Relaxed structures: ScInO3

Films of ScInO3 with (11-20) faces were cut to different thicknesses. Each has the bulk's composition, and bare surfaces. The in-plane lattice was held at the bulk's, and all atoms relaxed.

The (11-20) surface of ScInO3 (R3c), 5.4 Å film, relaxed in PBEsol (GPAW):
20
Lattice="7.8709 0.0001 0 -0.4618 5.7078 0 0 0 17.8883" pbc="T T F"
O 1.925 2.788 6.671
O 6.941 0.848 6.865
O 4.339 4.858 6.934
In 4.94 1.177 7.599
Sc 2.498 4.331 7.63
Sc 6.254 4.679 7.636
In 0.931 1.372 7.681
O 0.413 4.873 8.133
O 3.041 0.755 8.373
O 5.765 2.859 8.555
O 5.996 0.005 9.333
O 2.81 3.609 9.515
O 0.643 2.019 9.755
In 0.7 4.226 10.207
Sc 2.729 1.477 10.258
Sc 6.485 1.825 10.252
In 4.709 4.031 10.289
O 4.57 2.004 10.954
O 6.711 3.702 11.023
O 1.694 5.642 11.218

The (11-20) surface of ScInO3 (R3c), 8.1 Å film, relaxed in PBEsol (GPAW):
30
Lattice="7.8709 0.0001 0 -0.4618 5.7078 0 0 0 20.5933" pbc="T T F"
O 2.031 2.759 6.645
O 6.936 0.838 6.872
O 4.327 4.922 6.916
In 0.95 1.342 7.575
Sc 2.517 4.348 7.584
In 4.943 1.215 7.661
Sc 6.212 4.659 7.669
O 0.411 4.82 8.132
O 3.023 0.774 8.433
O 5.707 2.891 8.653
O 5.531 5.692 9.333
O 2.842 3.659 9.474
O 0.605 1.975 9.59
Sc 2.646 1.665 10.242
In 0.751 4.106 10.157
Sc 6.581 1.665 10.351
In 4.687 4.106 10.436
O 4.54 1.975 11.004
O 6.778 3.659 11.119
O 1.595 5.692 11.26
O 1.772 2.89 11.94
O 6.958 0.774 12.161
O 4.347 4.82 12.461
In 1.007 1.215 12.932
Sc 2.277 4.659 12.925
In 4.885 1.342 13.018
Sc 6.453 4.348 13.009
O 3.001 0.838 13.721
O 0.392 4.922 13.677
O 5.967 2.759 13.948

The (11-20) surface of ScInO3 (R3c), 10.8 Å film, relaxed in PBEsol (GPAW):
40
Lattice="7.8709 0.0001 0 -0.4618 5.7078 0 0 0 23.2983" pbc="T T F"
O 2.047 2.747 6.632
O 6.942 0.855 6.87
O 4.327 4.921 6.933
In 0.965 1.345 7.584
Sc 2.506 4.338 7.584
Sc 6.237 4.686 7.65
In 4.93 1.21 7.678
O 0.418 4.821 8.145
O 3.019 0.76 8.462
O 5.707 2.899 8.651
O 6.023 0.005 9.319
O 2.819 3.631 9.463
O 0.603 1.995 9.585
In 0.773 4.132 10.203
Sc 2.614 1.626 10.298
Sc 6.604 1.694 10.334
In 4.687 4.071 10.328
O 4.544 1.946 11.017
O 6.77 3.693 11.137
O 1.557 5.703 11.367
O 1.788 2.849 11.931
O 7.001 0.839 12.161
O 4.313 4.8 12.281
In 4.918 1.217 12.97
Sc 2.383 4.48 13
Sc 6.373 4.548 12.964
In 1.004 1.278 13.095
O 0.372 4.848 13.714
O 3.049 0.777 13.835
O 5.792 2.859 13.979
O 5.938 0.046 14.647
O 2.788 3.614 14.836
O 0.649 1.967 15.153
Sc 6.467 1.832 15.648
In 4.699 4.064 15.62
Sc 2.737 1.484 15.714
In 0.734 4.199 15.714
O 4.557 2.067 16.366
O 6.711 3.709 16.429
O 1.816 5.601 16.666
